Relaxed structures: Cd7S4Se3

In Cd7S4Se3, every Cd atom was replaced by Zn or Hg. Each began in the structure of Cd7S4Se3, and the atoms and the lattice relaxed within its symmetry.

Cd7S4Se3 (R3m), relaxed in PBEsol+D3(BJ) (SIESTA):
{"group": "R3m", "cell": {"a": 4.137, "c": 71.22}, "sites": [["Cd", "3a", 0, 0, 0.0006], ["Cd", "3a", 0, 0, 0.1423], ["Cd", "3a", 0, 0, 0.2882], ["Cd", "3a", 0, 0, 0.4299], ["Cd", "3a", 0, 0, 0.5716], ["Cd", "3a", 0, 0, 0.713], ["Cd", "3a", 0, 0, 0.8547], ["S", "3a", 0, 0, 0.0356], ["S", "3a", 0, 0, 0.1773], ["S", "3a", 0, 0, 0.3231], ["S", "3a", 0, 0, 0.4648], ["Se", "3a", 0, 0, 0.6079], ["Se", "3a", 0, 0, 0.7496], ["Se", "3a", 0, 0, 0.8913]]}

Zn7S4Se3 (R3m), relaxed in PBEsol+D3(BJ) (SIESTA):
{"group": "R3m", "cell": {"a": 3.832, "c": 65.809}, "sites": [["S", "3a", 0, 0, 0.0356], ["S", "3a", 0, 0, 0.1772], ["S", "3a", 0, 0, 0.3233], ["S", "3a", 0, 0, 0.4649], ["Se", "3a", 0, 0, 0.6081], ["Se", "3a", 0, 0, 0.7496], ["Se", "3a", 0, 0, 0.8912], ["Zn", "3a", 0, 0, 0.0006], ["Zn", "3a", 0, 0, 0.1422], ["Zn", "3a", 0, 0, 0.2886], ["Zn", "3a", 0, 0, 0.4302], ["Zn", "3a", 0, 0, 0.5715], ["Zn", "3a", 0, 0, 0.7128], ["Zn", "3a", 0, 0, 0.8543]]}

Hg7S4Se3 (R3m), relaxed in PBEsol+D3(BJ) (SIESTA):
{"group": "R3m", "cell": {"a": 4.175, "c": 71.598}, "sites": [["Hg", "3a", 0, 0, 0.1454], ["Hg", "3a", 0, 0, 0.287], ["Hg", "3a", 0, 0, 0.4285], ["Hg", "3a", 0, 0, 0.5701], ["Hg", "3a", 0, 0, 0.7118], ["Hg", "3a", 0, 0, 0.8578], ["Hg", "3a", 0, 0, 0.9994], ["S", "3a", 0, 0, 0.5352], ["S", "3a", 0, 0, 0.6769], ["S", "3a", 0, 0, 0.8226], ["S", "3a", 0, 0, 0.9643], ["Se", "3a", 0, 0, 0.1087], ["Se", "3a", 0, 0, 0.2503], ["Se", "3a", 0, 0, 0.3921]]}

Hg7S4Se3 (R3m), held on the lattice of Cd7S4Se3, relaxed in r2SCAN (VASP):
{"group": "R3m", "cell": {"a": 4.235, "c": 72.718}, "sites": [["Hg", "3a", 0, 0, 0.0005], ["Hg", "3a", 0, 0, 0.1422], ["Hg", "3a", 0, 0, 0.2881], ["Hg", "3a", 0, 0, 0.4298], ["Hg", "3a", 0, 0, 0.5716], ["Hg", "3a", 0, 0, 0.7132], ["Hg", "3a", 0, 0, 0.8549], ["S", "3a", 0, 0, 0.0357], ["S", "3a", 0, 0, 0.1774], ["S", "3a", 0, 0, 0.323], ["S", "3a", 0, 0, 0.4648], ["Se", "3a", 0, 0, 0.6079], ["Se", "3a", 0, 0, 0.7497], ["Se", "3a", 0, 0, 0.8914]]}

Hg7S4Se3 (R3m), held on the lattice of Cd7S4Se3, relaxed in PBEsol (VASP):
{"group": "R3m", "cell": {"a": 4.2, "c": 72.121}, "sites": [["Hg", "3a", 0, 0, 0.1452], ["Hg", "3a", 0, 0, 0.2869], ["Hg", "3a", 0, 0, 0.4284], ["Hg", "3a", 0, 0, 0.5701], ["Hg", "3a", 0, 0, 0.7118], ["Hg", "3a", 0, 0, 0.8578], ["Hg", "3a", 0, 0, 0.9995], ["S", "3a", 0, 0, 0.5352], ["S", "3a", 0, 0, 0.677], ["S", "3a", 0, 0, 0.8226], ["S", "3a", 0, 0, 0.9643], ["Se", "3a", 0, 0, 0.1086], ["Se", "3a", 0, 0, 0.2504], ["Se", "3a", 0, 0, 0.3922]]}

Hg7S4Se3 (R3m), held on the lattice of Cd7S4Se3, relaxed in PBEsol+D3(BJ) (SIESTA):
{"group": "R3m", "cell": {"a": 4.137, "c": 71.222}, "sites": [["Hg", "3a", 0, 0, 0.1454], ["Hg", "3a", 0, 0, 0.287], ["Hg", "3a", 0, 0, 0.4284], ["Hg", "3a", 0, 0, 0.57], ["Hg", "3a", 0, 0, 0.7116], ["Hg", "3a", 0, 0, 0.8578], ["Hg", "3a", 0, 0, 0.9994], ["S", "3a", 0, 0, 0.5352], ["S", "3a", 0, 0, 0.6769], ["S", "3a", 0, 0, 0.8226], ["S", "3a", 0, 0, 0.9643], ["Se", "3a", 0, 0, 0.1088], ["Se", "3a", 0, 0, 0.2505], ["Se", "3a", 0, 0, 0.3922]]}
